Relaxed structures: Pt3NiAl4

A uniaxial stress strained Pt3NiAl4 along [11-20]. Positive strain is tensile. Indices refer to the conventional cell of the ordered crystal (R3). On the cubic axes of the simpler crystal in which Ni and Pt aren't told apart, [11-20] is of the type <110>. The atoms and the rest of the lattice relaxed, so that the only stress is the imposed one.

Pt3NiAl4 (R3), relaxed in PBE (VASP):
{"group": "R3", "cell": {"a": 6.869, "c": 8.403}, "sites": [["Al", "3a", 0, 0, 0.3493], ["Al", "9b", 0.1037, 0.3934, 0.5497], ["Ni", "3a", 0, 0, 0.6505], ["Pt", "9b", 0.0333, 0.7624, 0.117]]}

Pt3NiAl4 (R3), -1.5% uniaxial strain along [11-20], relaxed in PBE (VASP):
8
Lattice="3.3824 1.9946 -2.8155 -0.0001 -3.9837 -2.8118 -3.384 1.9954 -2.8169" pbc="T T T"
Al -0.01 0.006 -5.492
Pt -0.696 2.372 -4.651
Pt -1.674 -1.792 -4.644
Pt 2.351 -0.572 -4.638
Al 0.627 -2.347 -3.798
Al -2.305 0.621 -3.8
Al 1.689 1.738 -3.805
Ni 0.01 -0.002 -2.95

Pt3NiAl4 (R3), +1.5% uniaxial strain along [11-20], relaxed in PBE (VASP):
8
Lattice="3.486 1.9709 -2.7869 0.0004 -3.9482 -2.791 -3.4865 1.9716 -2.787" pbc="T T T"
Al 0.01 -0.005 -5.446
Pt -1.701 -1.778 -4.597
Pt 2.427 -0.566 -4.601
Pt -0.708 2.337 -4.589
Al 0.65 -2.334 -3.769
Al -2.388 0.614 -3.77
Al 1.722 1.709 -3.762
Ni -0.013 0.001 -2.925

Pt3NiAl4 (R3), +3% uniaxial strain along [11-20], relaxed in PBE (VASP):
8
Lattice="3.5367 1.9585 -2.7736 0.0012 -3.9306 -2.7818 -3.5388 1.9611 -2.7744" pbc="T T T"
Al 0.02 -0.008 -5.427
Pt -1.714 -1.77 -4.578
Pt 2.463 -0.563 -4.585
Pt -0.714 2.321 -4.562
Al 0.662 -2.328 -3.755
Al -2.43 0.611 -3.759
Al 1.737 1.694 -3.74
Ni -0.027 0 -2.913

Pt3NiAl4 (R3), +3% uniaxial strain along [11-20], other dimensions held, relaxed in PBE (VASP):
8
Lattice="3.5377 1.983 -2.8008 0 -3.966 -2.8008 -3.5377 1.983 -2.8008" pbc="T T T"
Al 0.014 -0.001 -5.478
Pt -1.716 -1.786 -4.615
Pt 2.463 -0.56 -4.622
Pt -0.72 2.349 -4.608
Al 0.661 -2.343 -3.782
Al -2.425 0.619 -3.788
Al 1.742 1.718 -3.775
Ni -0.019 0.004 -2.943
